TlMnOSe (P4/nmm)

The starting structure is a calculated one from the Open Quantum Materials Database.

How was it computed?
VASP relaxed the cell in r2SCAN, with PBE PAW potentials (O, Mn_pv, Se, Tl_d), a 520 eV cutoff, Gaussian smearing of 0.1 eV. A copy was also relaxed with PBEsol (VASP) and the machine-learned potential PET-OMat-S.

Computing times, on virtual CPUs of a shared Intel Xeon server
Method | k-points | One run
r2SCAN (VASP) | 10×10×4 | not given
r2SCAN (GPAW) | 10×10×4 | 8 min on 8 CPUs
PBEsol (VASP) | 10×10×4 | not given
r2SCAN+rVV10 (VASP) | 10×10×4 | not given
HSE06 (VASP) | 6×6×2 | not given
PET-OMat-S | n/a | under 1 s on 1 CPU
PBEsol+DMFT (w2dynamics) | 8×8×4 | not given
One run is the wall time to compute the 8-atom cell from scratch, at fixed geometry with those k-points, plus any analysis of its bands, orbitals and charges, which differs between methods. DMFT's k-points and times are for primitive cells, which can have fewer atoms, and one run covers its bands and all the iterations of its loop.

A machine-learned potential finds that this structure, once disturbed, distorts and gains at least 259 meV per atom. r2SCAN tends to overstate a metal's moments. The formation energy's elemental references include antiferromagnetic fcc Mn. The density of states is a broadened average over interpolated bands, and can be 20% or more from the value at the Fermi level itself. Bulk TlMnOSe was computed with parallel spins. At its relaxed geometry under PBEsol, the lower of two antiparallel starts ends within 15 meV per magnetic atom, so the true order is left open.

Where are the atoms?
{"space_group": "P4/nmm (No. 129, origin choice 1)", "abc_angstrom": [4.163, 4.163, 10.106], "angles": [90, 90, 90], "sites": [["O", "2b", 0, 0, 0.5], ["Mn", "2c", 0.5, 0, 0.467], ["Se", "2c", 0.5, 0, 0.2221], ["Tl", "2a", 0, 0, 0]]}

What is known of its stability?
At 0 K, PET-OMat-S finds it unstable, with imaginary vibration at the zone centre (down to 49i cm⁻¹).

What does the calculation predict?
Property | r2SCAN | PBEsol | PET-OMat-S
Formation energy (eV/atom) | −0.813 | −0.532 | n/a
Spin moment per atom (μB) | 0.99 | 0.91 | n/a
Volume per atom (Å³) | 21.90 | 20.68 | 23.55
Density of states at E_F (states/eV per atom) | 0.47 | 0.49 | n/a

It has no band gap in r2SCAN, and the states at the Fermi level are mainly Se p and Mn d. Dynamical mean-field theory (PBEsol+DMFT in w2dynamics; U = 6.8 eV and J = 0.76 eV on Mn d; a static U of 8 eV on O p and 3 eV on Se p) describes the paramagnet at 600 K. Such results depend on U and J, and some true Mott insulators stay metals. The paramagnet is a metal whose carriers scatter off the localised d electrons of Mn, so no mass enhancement is given. It has unscreened d moments of up to 4.6 μB.